Crystal record: ScInAl2Sb4 (P3m1)

ScInAl2Sb4 was built from ScGaAl2N4 (P3m1; itself made from AlN by substitution) by replacing Ga by In, then replacing N by Sb.

Structure relaxed by LDA in the program Quantum ESPRESSO. Also run on that structure: the hybrid HSE06 (VASP). Relaxed separately: the machine-learned potential MACE-MPA-0 and PBE (VASP).

Computing times, on virtual CPUs of a shared server
Method | k-points | One run
LDA (Quantum ESPRESSO) | 7×7×1 | 3.9 min on 8 CPUs
PBE (VASP) | 7×7×1 | not given
HSE06 (VASP) | 4×4×1 | not given
MACE-MPA-0 | n/a | under 1 s on 1 CPU
One run is the wall time to compute the 16-atom cell from scratch, at fixed geometry with those k-points, plus any analysis of its bands, orbitals and charges, which differs between methods.

The crystal is trigonal, P3m1 (No. 156), with a = 4.403 Å, c = 29.494 Å. Its sites are Sb 1b (1/3, 2/3, 0.2153), 1a (0, 0, 0.0830), 1b (1/3, 2/3, 0.4789), 1a (0, 0, 0.3461), 1b (1/3, 2/3, 0.7167), 1a (0, 0, 0.5987), 1b (1/3, 2/3, 0.9650), 1a (0, 0, 0.8465); Al 1a (0, 0, 0.5085), 1b (1/3, 2/3, 0.6269), 1b (1/3, 2/3, 0.8746), 1a (0, 0, 0.9936); Sc 1b (1/3, 2/3, 0.1196), 1b (1/3, 2/3, 0.3827); In 1a (0, 0, 0.2519), 1a (0, 0, 0.7518). Sc has 4 Sb at 2.76 to 2.84 Å; Al has 4 Sb at 2.64 to 2.69 Å; In has 4 Sb at 2.74 to 2.79 Å.

Property | LDA | HSE06 | MACE-MPA-0 | PBE
Band gap (eV) | 0.18 | 0.83 | n/a | 0.29
Formation energy (eV/atom) | −0.162 | n/a | −0.193 | −0.189
Volume per atom (Å³) | 30.95 | n/a | 32.91 | 33.28
Bulk modulus (GPa) | n/a | n/a | 42 | n/a

At 0 K, MACE-MPA-0 finds no imaginary vibration in a supercell of 64 atoms.